Relaxed structures: Hf2ZrTiO8

Biaxial strain was applied to Hf2ZrTiO8 in the (001) plane. Positive strain is tensile. The atoms and the rest of the lattice relaxed, so that the only stress is the imposed one.

Hf2ZrTiO8 (P-42m), relaxed in LDA (VASP):
{"group": "P-42m", "cell": {"a": 4.986, "c": 5.0}, "sites": [["Hf", "2e", 0, 0.5, 0], ["O", "4n", 0.2141, 0.2141, 0.7146], ["O", "4n", 0.2894, 0.2894, 0.2069], ["Ti", "1c", 0, 0, 0.5], ["Zr", "1b", 0.5, 0.5, 0.5]]}

Hf2ZrTiO8 (P-42m), -0.5% biaxial strain in the (001) plane, relaxed in LDA (VASP):
{"group": "P-42m", "cell": {"a": 4.961, "c": 5.017}, "sites": [["Hf", "2e", 0, 0.5, 0], ["O", "4n", 0.2152, 0.2152, 0.7132], ["O", "4n", 0.2884, 0.2884, 0.2064], ["Ti", "1c", 0, 0, 0.5], ["Zr", "1b", 0.5, 0.5, 0.5]]}

Hf2ZrTiO8 (P-42m), -1% biaxial strain in the (001) plane, relaxed in LDA (VASP):
{"group": "P-42m", "cell": {"a": 4.936, "c": 5.035}, "sites": [["Hf", "2e", 0, 0.5, 0], ["O", "4n", 0.2163, 0.2163, 0.7118], ["O", "4n", 0.2873, 0.2873, 0.2059], ["Ti", "1c", 0, 0, 0.5], ["Zr", "1b", 0.5, 0.5, 0.5]]}

Hf2ZrTiO8 (P-42m), -1.5% biaxial strain in the (001) plane, relaxed in LDA (VASP):
{"group": "P-42m", "cell": {"a": 4.911, "c": 5.054}, "sites": [["Hf", "2e", 0, 0.5, 0], ["O", "4n", 0.2174, 0.2174, 0.7103], ["O", "4n", 0.2863, 0.2863, 0.2054], ["Ti", "1c", 0, 0, 0.5], ["Zr", "1b", 0.5, 0.5, 0.5]]}

Hf2ZrTiO8 (P-42m), -1.5% biaxial strain in the (001) plane, other dimensions held, relaxed in LDA (VASP):
{"group": "P-42m", "cell": {"a": 4.911, "c": 5.0}, "sites": [["Hf", "2e", 0, 0.5, 0], ["O", "4n", 0.2166, 0.2166, 0.7136], ["O", "4n", 0.2863, 0.2863, 0.208], ["Ti", "1c", 0, 0, 0.5], ["Zr", "1b", 0.5, 0.5, 0.5]]}
